Monoclinic Pb2Fe3O5 from first principles

The starting structure is that of Sr2Cu3O5 (Cmmm), with Cu replaced by Fe, and Sr replaced by Pb.

Method
VASP relaxed the atoms and the lattice in PBE+U, with PBE PAW potentials (O, Fe_pv, Pb_d), a 520 eV cutoff, Gaussian smearing of 0.05 eV, U = 5.3 eV on Fe d and 4×4×2 k-points along the computed cell's own vectors. r2SCAN was run once at that geometry, with no U, from the same starting spins. The spins are collinear and spin–orbit coupling is left out, so no moment has an orbital part. An atom's moment is the part within a sphere round it, so the atoms' moments needn't add up to the cell's. In a test, such moments on V to Ni lay typically 0.2 to 0.4 μB from measured ordered moments. In a test, a search of spin orders like the one below ended with antiparallel spins for three in four known antiferromagnets, and with parallel ones for seven in eight ferromagnets.

Computing times, on virtual CPUs of a shared Intel Xeon server
Method | k-points | Work | Runs | Total CPU time
PBE+U (VASP) | 4×4×2 | 1 cell of 20 atoms, relaxed | 11 | 5.9 h
r2SCAN (VASP) | 4×4×2 | 1 cell of 20 atoms, fixed geometry | 1 | 43 min
A total includes any relaxation, mostly from another method's geometry, and further runs for band edges, spin states, other properties or references, whose cells and meshes can differ.

A machine-learned potential finds that the relaxed structure, once disturbed, distorts and gains about 47 meV per atom or more. The relaxed crystal lies within 0.1 Å of the higher symmetry Cmmm. In a test of crystals so near a higher symmetry, about one in twenty had stopped over 1 meV per atom short of its minimum. The PBE+U formation energy is against the pure elements, each relaxed by the same method but with no U on Fe. It includes the fitted corrections of Wang et al. (2021) that the Materials Project uses: −0.687 eV for each O and −2.256 eV for each Fe. In a test on known compounds, such values lay typically 0.05 eV per atom from measured enthalpies, and over 0.18 in one case of ten. It doesn't show whether the crystal is stable against other compounds.

Structure
The crystal is monoclinic (P2/m). Its 20-atom cell in POSCAR format:
Pb2Fe3O5
1.0
4.065 -0.0013 3.627
-4.065 0.0013 3.627
2.0358 -10.1688 0
O Fe Pb
10 6 4
Direct
0.8517 0.1483 0.5956
0.6483 0.3517 0.4044
0.9502 0.0498 0.1989
0.5498 0.4502 0.8011
0.75 0.25 0
0.3517 0.6483 0.5956
0.1483 0.8517 0.4044
0.4502 0.5498 0.1989
0.0498 0.9502 0.8011
0.25 0.75 0
0.5995 0.4005 0.6044
0.9005 0.0995 0.3956
0 0 0
0.0995 0.9005 0.6044
0.4005 0.5995 0.3956
0.5 0.5 0
0.551 0.949 0.7973
0.449 0.051 0.2027
0.051 0.449 0.7973
0.949 0.551 0.2027

Spin moments in μB, in the same order of atoms:
PBE+U: −0.03 0.03 0.00 0.00 0.00 0.03 −0.03 0.00 0.00 0.00 3.71 −3.71 3.70 −3.71 3.71 −3.70 0.00 0.00 0.00 0.00
r2SCAN: −0.07 0.06 −0.01 0.01 0.00 0.06 −0.07 0.01 −0.01 0.00 3.59 −3.59 3.57 −3.59 3.59 −3.57 0.00 0.00 0.00 0.00

Results
Net spin moment of the 20-atom cell: PBE+U gives 0.00 μB, r2SCAN gives 0.01 μB
Formation energy: PBE+U gives −1.346 eV/atom
Volume: PBE+U gives 14.99 Å³ per atom

In PBE+U the state given has antiparallel spins that cancel, and a gap at the computed k-points. Its spins started with sizes of 5 μB on Fe. The cell was doubled to hold this order. The crystal was first relaxed from a start with parallel spins, and two other patterns of signs were then tried at that geometry. The lower lay 62 meV per atom of Fe below the first state, so it was relaxed in its turn and is the one given. The first had parallel spins, with a net moment of 24.00 μB for this cell. An order that wasn't tried may lie lower. The relaxation kept the symmetry of the atoms and their starting spins. Any distortions of under 0.02 Å were then averaged out. The crystal started in the space group Cmmm and ended in P2/m. That change may belong to this one state at 0 K, and need not be seen in a sample.